Relaxed structures: VC

The crystal structure of VC was changed from rocksalt to NiAs type, wurtzite or WC type. The composition was held, and the atoms and the lattice relaxed within each structure's symmetry.

VC (P63/mmc), started as NiAs type, relaxed in LDA:
{"group": "P6_3/mmc", "cell": {"a": 2.857, "c": 5.059}, "sites": [["C", "2c", "1/3", "2/3", 0.25], ["V", "2a", 0, 0, 0]]}

VC (P63/mmc), started as wurtzite, relaxed in LDA:
{"group": "P6_3/mmc", "cell": {"a": 3.4, "c": 4.016}, "sites": [["C", "2c", "1/3", "2/3", 0.25], ["V", "2d", "1/3", "2/3", 0.75]]}

VC (P-6m2), relaxed in LDA:
{"group": "P-6m2", "cell": {"a": 2.78, "c": 2.631}, "sites": [["C", "1d", "1/3", "2/3", 0.5], ["V", "1a", 0, 0, 0]]}
